Computed properties of TaZrSe4 (C2/c)

This crystal was derived from TaPtSe4 (C2/c; itself made from PtSe2 by substitution) by replacing Pt by Zr.

Structure relaxed by PBE+D3(BJ) in the program VASP.

Computing times, on virtual CPUs of a shared server
Method | k-points | One run
PBE+D3(BJ) (VASP) | 5×5×5 | 3.3 min on 2 CPUs
r2SCAN (VASP) | 5×5×5 | 4.6 min on 4 CPUs
One run is the wall time to compute the 12-atom cell from scratch, at fixed geometry with those k-points, plus any analysis of its bands, orbitals and charges, which differs between methods.

The density of states is a broadened average over interpolated bands, and can be 20% or more from the value at the Fermi level itself.

The crystal is monoclinic (C2/c). Its primitive cell in POSCAR format:
TaZrSe4
1.0
-3.5874 6.0715 -0.137
3.5874 6.0715 -0.137
0 -0.1089 -6.1776
Se Ta Zr
8 2 2
Direct
0.9832 0.7472 0.9225
0.0168 0.2528 0.0775
0.4967 0.2319 0.9113
0.5033 0.7681 0.0887
0.7472 0.9832 0.4225
0.7681 0.5033 0.5887
0.2319 0.4967 0.4113
0.2528 0.0168 0.5775
0.8775 0.1225 0.75
0.1225 0.8775 0.25
0.3726 0.6274 0.75
0.6274 0.3726 0.25

Formation energy (eV/atom): PBE+D3(BJ) gives −1.048
Volume per atom (Å³): PBE+D3(BJ) gives 22.43
Density of states within 0.4 eV of E_F (states/eV per atom): PBE+D3(BJ) gives 0.41

It has no band gap in PBE+D3(BJ), and the states at the Fermi level are mainly Ta d, Se p and Zr d.